Trigonal HfTa3Zn8 from first principles

This crystal was built from HfZr3Zn8 (P3m1) by replacing Zr by Ta.

We optimised the atoms and lattice with plane-wave PBEsol in VASP, keeping the symmetry. We then ran r2SCAN (GPAW) on the result. For comparison we relaxed it with the machine-learned potential MACE-MPA-0.

Computing times, on virtual CPUs of a shared Intel Xeon server
Method | k-points | One run
PBEsol (VASP) | 8×8×4 | not given
r2SCAN (GPAW) | 8×8×4 | 25 min on 8 CPUs
MACE-MPA-0 | n/a | under 1 s on 1 CPU
One run is the wall time to compute the 12-atom cell from scratch, at fixed geometry with those k-points, plus any analysis of its bands, orbitals and charges, which differs between methods.

The density of states is a broadened average over interpolated bands, and can be 20% or more from the value at the Fermi level itself.

Trigonal, P3m1 (No. 156), with a = 5.027 Å, c = 8.075 Å
Zn 1c (2/3, 1/3, 0.433), 1c (2/3, 1/3, 0.933), 3d (0.0121, 0.5061, 0.186), 3d (0.3226, 0.1613, 0.682)
Ta 1a (0, 0, 0.373), 1b (1/3, 2/3, 0.502), 1b (1/3, 2/3, 0.858)
Hf 1a (0, 0, 0.002)

Property | PBEsol | MACE-MPA-0 | r2SCAN
Formation energy (eV/atom) | −0.129 | −0.109 | n/a
Volume per atom (Å³) | 14.73 | 15.23 | n/a
Bulk modulus (GPa) | n/a | 150 | n/a
Density of states within 0.4 eV of E_F (states/eV per atom) | 0.75 | n/a | 0.69

It has no band gap in PBEsol.

At 0 K, MACE-MPA-0 finds no imaginary vibration in a supercell of 48 atoms.